Relaxed structures: HfZrTi2O8

In HfZrTi2O8, a fraction x of the Zr atoms was replaced by Sn. Every composition used one cell of 24 atoms with 2 of these sites, and the atoms and the lattice relaxed.

HfSnTi2O8 (C2), relaxed in PBE:
{"group": "C2", "cell": {"a": 7.021, "b": 10.694, "c": 4.965, "beta": 135.0}, "sites": [["Hf", "2a", 0, 0.5, 0], ["O", "4c", 0.191, 0.3338, 0.421], ["O", "4c", 0.1968, 0.9165, 0.9361], ["O", "4c", 0.23, 0.6662, 0.0389], ["O", "4c", 0.2394, 0.5835, 0.5425], ["Sn", "2b", 0, 0.75, 0.5], ["Ti", "2a", 0, 0, 0], ["Ti", "2b", 0, 0.25, 0.5]]}
